Relaxed structures: TiO2

In TiO2, every O atom was replaced by S or Se. Each began in the structure of TiO2, and the atoms and the lattice relaxed within its symmetry.

TiS2 (Pbcn), relaxed in r2SCAN (VASP):
{"group": "Pbcn", "cell": {"a": 5.459, "b": 7.005, "c": 6.011}, "sites": [["S", "8d", 0.247, 0.1233, 0.4259], ["Ti", "4c", 0, 0.1039, 0.75]]}

TiS2 (Pbcn), relaxed in PBEsol (Quantum ESPRESSO):
{"group": "Pbcn", "cell": {"a": 5.337, "b": 6.939, "c": 5.908}, "sites": [["S", "8d", 0.2441, 0.377, 0.9262], ["Ti", "4c", 0, 0.1037, 0.75]]}
